Relaxed structures: WMo2Pt6

One point defect at a time was put into WMo2Pt6: W-on-Mo antisite; Pt vacancy (next to 5 Mo and 7 Pt). The perfect cell has 27 atoms. Its lattice was held, and the atoms relaxed.

A neutral W-on-Mo antisite in WMo2Pt6 (C2/m), 27-atom cell, relaxed in PBEsol (VASP):
27
Lattice="4.5767 -4.1205 0.0008 -4.5767 -4.1205 -0.0008 4.064 0 -10.6651" pbc="T T T"
Pt 2.845 -6.869 -10.085
Pt 2.845 -4.121 -10.081
Pt 2.845 -1.372 -10.085
Mo 4.912 -5.494 -8.891
Mo 0.337 -4.121 -8.892
Mo 4.912 -2.747 -8.891
Pt 2.403 -5.494 -7.69
Pt 6.98 -4.121 -7.689
Pt 2.403 -2.747 -7.69
Pt -0.034 -5.494 -6.529
Pt 4.542 -4.121 -6.528
Pt -0.034 -2.747 -6.529
W 2.033 -6.868 -5.334
W 2.031 -4.121 -5.335
W 2.033 -1.373 -5.334
Pt 4.098 -5.493 -4.133
Pt -0.479 -4.121 -4.138
Pt 4.098 -2.748 -4.133
Pt 1.663 -5.491 -2.975
Pt -2.918 -4.121 -2.978
Pt 1.663 -2.75 -2.975
Mo -0.849 -5.484 -1.772
W 3.728 -4.121 -1.771
Mo -0.849 -2.757 -1.772
Pt 1.217 -6.871 -0.583
Pt 1.222 -4.121 -0.58
Pt 1.217 -1.37 -0.583

A neutral Pt vacancy (next to 5 Mo and 7 Pt) in WMo2Pt6 (C2/m), 27-atom cell, relaxed in PBEsol (VASP):
26
Lattice="4.5767 -4.1205 0.0008 -4.5767 -4.1205 -0.0008 4.064 0 -10.6651" pbc="T T T"
Pt 2.811 -6.881 -10.117
Pt 2.923 -4.121 -10.127
Pt 2.811 -1.36 -10.117
Mo 4.907 -5.501 -8.916
Mo 0.329 -4.121 -8.907
Mo 4.907 -2.74 -8.916
Pt 2.399 -5.49 -7.7
Pt 6.971 -4.121 -7.706
Pt 2.399 -2.751 -7.7
Pt -0.037 -5.498 -6.542
Pt 4.54 -4.121 -6.53
Pt -0.037 -2.743 -6.542
W 2.035 -6.87 -5.329
W 2.028 -4.121 -5.323
W 2.035 -1.371 -5.329
Pt 4.093 -5.497 -4.137
Pt -0.471 -4.121 -4.113
Pt 4.093 -2.744 -4.137
Pt -2.941 -4.121 -2.957
Pt 1.67 -5.484 -2.907
Pt 1.67 -2.757 -2.907
Mo -0.851 -5.516 -1.759
Mo 3.76 -4.121 -1.776
Mo -0.851 -2.725 -1.759
Pt 1.226 -6.808 -0.571
Pt 1.226 -1.433 -0.571
